Relaxed structures: CaY2ZrP4

In CaY2ZrP4, one Y atom in 8 (site 2 of 2) was replaced by Ti or Nd. All runs used one cell of 32 atoms, in which the atoms and the lattice relaxed.

CaY2ZrP4 (P2/m), relaxed in r2SCAN:
{"group": "P2/m", "cell": {"a": 6.816, "b": 3.954, "c": 6.896, "beta": 109.05}, "sites": [["Ca", "1a", 0, 0, 0], ["P", "2m", 0.2391, 0, 0.7363], ["P", "2n", 0.2463, 0.5, 0.2626], ["Y", "1e", 0.5, 0.5, 0], ["Y", "1g", 0.5, 0, 0.5], ["Zr", "1f", 0, 0.5, 0.5]]}

CaY2ZrP4 (P2/m), relaxed in PBEsol:
{"group": "P2/m", "cell": {"a": 6.717, "b": 3.898, "c": 6.81, "beta": 109.12}, "sites": [["Ca", "1a", 0, 0, 0], ["P", "2m", 0.239, 0, 0.7369], ["P", "2n", 0.2461, 0.5, 0.2614], ["Y", "1e", 0.5, 0.5, 0], ["Y", "1g", 0.5, 0, 0.5], ["Zr", "1f", 0, 0.5, 0.5]]}

CaY2ZrP4 (P2/m), relaxed in HSE06:
{"group": "P2/m", "cell": {"a": 6.796, "b": 3.942, "c": 6.876, "beta": 109.02}, "sites": [["Ca", "1a", 0, 0, 0], ["P", "2m", 0.2388, 0, 0.7359], ["P", "2n", 0.2462, 0.5, 0.2631], ["Y", "1e", 0.5, 0.5, 0], ["Y", "1g", 0.5, 0, 0.5], ["Zr", "1f", 0, 0.5, 0.5]]}

CaY2ZrP4 (P2/m), relaxed in HSEsol:
{"group": "P2/m", "cell": {"a": 6.741, "b": 3.909, "c": 6.824, "beta": 109.04}, "sites": [["Ca", "1a", 0, 0, 0], ["P", "2m", 0.2388, 0, 0.7363], ["P", "2n", 0.246, 0.5, 0.2625], ["Y", "1e", 0.5, 0.5, 0], ["Y", "1g", 0.5, 0, 0.5], ["Zr", "1f", 0, 0.5, 0.5]]}

Ti substituting for Y (site 2 of 2) in CaY2ZrP4 (P2/m), 1 in 8, relaxed in r2SCAN:
{"group": "C2/m", "cell": {"a": 13.522, "b": 15.652, "c": 7.899, "beta": 124.86}, "sites": [["Ca", "2a", 0, 0, 0], ["Ca", "2b", 0, 0.5, 0], ["Ca", "4g", 0, 0.244, 0], ["P", "4i", 0.236, 0, 0.7249], ["P", "4i", 0.2487, 0.5, 0.7364], ["P", "8j", 0.0067, 0.1166, 0.2754], ["P", "8j", 0.0079, 0.3738, 0.2594], ["P", "8j", 0.2494, 0.2509, 0.7375], ["Ti", "2c", 0, 0, 0.5], ["Y", "2d", 0, 0.5, 0.5], ["Y", "4h", 0, 0.249, 0.5], ["Y", "8j", 0.2498, 0.3754, 0.0014], ["Zr", "8j", 0.2489, 0.3754, 0.4981]]}

Ti substituting for Y (site 2 of 2) in CaY2ZrP4 (P2/m), 1 in 8, relaxed in PBEsol:
{"group": "C2/m", "cell": {"a": 13.331, "b": 15.423, "c": 7.8, "beta": 124.76}, "sites": [["Ca", "2a", 0, 0, 0], ["Ca", "2b", 0, 0.5, 0], ["Ca", "4g", 0, 0.2435, 0], ["P", "4i", 0.2365, 0, 0.7259], ["P", "4i", 0.2492, 0.5, 0.7372], ["P", "8j", 0.0065, 0.1165, 0.2747], ["P", "8j", 0.0075, 0.3736, 0.2585], ["P", "8j", 0.2495, 0.2507, 0.7379], ["Ti", "2c", 0, 0, 0.5], ["Y", "2d", 0, 0.5, 0.5], ["Y", "4h", 0, 0.2489, 0.5], ["Y", "8j", 0.2497, 0.3754, 0.0012], ["Zr", "8j", 0.2492, 0.3755, 0.4982]]}

Ti substituting for Y (site 2 of 2) in CaY2ZrP4 (P2/m), 1 in 8, relaxed in HSE06:
{"group": "C2/m", "cell": {"a": 13.473, "b": 15.594, "c": 7.875, "beta": 124.84}, "sites": [["Ca", "2a", 0, 0, 0], ["Ca", "2b", 0, 0.5, 0], ["Ca", "4g", 0, 0.2437, 0], ["P", "4i", 0.2352, 0, 0.7239], ["P", "4i", 0.2487, 0.5, 0.7362], ["P", "8j", 0.0069, 0.1163, 0.2764], ["P", "8j", 0.0082, 0.3737, 0.2596], ["P", "8j", 0.2494, 0.251, 0.7372], ["Ti", "2c", 0, 0, 0.5], ["Y", "2d", 0, 0.5, 0.5], ["Y", "4h", 0, 0.2491, 0.5], ["Y", "8j", 0.2497, 0.3754, 0.0013], ["Zr", "8j", 0.2488, 0.3754, 0.4981]]}

Ti substituting for Y (site 2 of 2) in CaY2ZrP4 (P2/m), 1 in 8, relaxed in HSEsol:
{"group": "C2/m", "cell": {"a": 13.366, "b": 15.47, "c": 7.813, "beta": 124.82}, "sites": [["Ca", "2a", 0, 0, 0], ["Ca", "2b", 0, 0.5, 0], ["Ca", "4g", 0, 0.2434, 0], ["P", "4i", 0.2355, 0, 0.7244], ["P", "4i", 0.2489, 0.5, 0.7366], ["P", "8j", 0.0067, 0.1163, 0.2759], ["P", "8j", 0.008, 0.3737, 0.259], ["P", "8j", 0.2496, 0.2509, 0.7375], ["Ti", "2c", 0, 0, 0.5], ["Y", "2d", 0, 0.5, 0.5], ["Y", "4h", 0, 0.2491, 0.5], ["Y", "8j", 0.2497, 0.3754, 0.0012], ["Zr", "8j", 0.2489, 0.3754, 0.4981]]}
